Crystal record: V3Fe2 (C2/m)

V3Fe2 was derived from Mn3Co2 (C2/c) by replacing Mn by V, then replacing Co by Fe.

r2SCAN: meta-GGA DFT, gave the structure
HSE06: hybrid DFT, relaxed for itself
PBEsol: plane-wave DFT, relaxed for itself

Computing times, on virtual CPUs of a shared AMD EPYC server
Method | k-points | One run
r2SCAN | 8×8×5 | 99 s on 1 CPU
PBEsol | 8×8×5 | 66 s on 1 CPU
r2SCAN+rVV10 | 8×8×5 | 65 s on 1 CPU
HSE06 | 8×8×5 | 2.7 min on 8 CPUs
One run is the wall time to compute the 10-atom cell from scratch, at fixed geometry with those k-points, plus any analysis of its bands, orbitals and charges, which differs between methods.

To within 0.02 Å, the relaxed crystal has the higher symmetry R-3m. In a test of crystals so near a higher symmetry, about one in twenty had stopped over 1 meV per atom short of its minimum. The properties listed below are for a state with no moment on Fe. HSE06 tends to make a metal's bands too wide and its moments too large, so a GGA is often nearer to measurement. The density of states is a broadened average over interpolated bands, and can be 20% or more from the value at the Fermi level itself.

Formation energy (eV/atom): r2SCAN gives 0.077, HSE06 gives 0.358, PBEsol gives −0.137
Volume per atom (Å³): r2SCAN gives 11.78, HSE06 gives 11.68, PBEsol gives 11.58
Bulk modulus (GPa): PBEsol gives 245
Density of states within 0.4 eV of E_F (states/eV per atom): r2SCAN gives 1.08, HSE06 gives 0.58, PBEsol gives 1.28
Shear modulus (GPa): PBEsol gives 102
Debye temperature from elasticity (K): PBEsol gives 541

It has no band gap in r2SCAN, and the states at the Fermi level are mainly V d and Fe d. It has none in HSE06 either. The machine-learned potential MACE-MPA-0 disagrees on the shear modulus, giving 68 GPa.

At 0 K, PBEsol finds no imaginary vibration at the zone centre. In r2SCAN it is unstable against its elements.

The crystal is monoclinic (C2/m). Its 10-atom cell in POSCAR format:
V3Fe2
1.0
4.3259 -2.0196 0.1774
4.3259 2.0196 0.1774
-2.16 0 6.6553
V Fe
6 4
Direct
0.75 0.25 0.75
0.25 0.75 0.25
0.9486 0.4486 0.1496
0.0514 0.5514 0.8504
0.5514 0.0514 0.3504
0.4486 0.9486 0.6496
0.8433 0.3433 0.4477
0.1567 0.6567 0.5523
0.6567 0.1567 0.0523
0.3433 0.8433 0.9477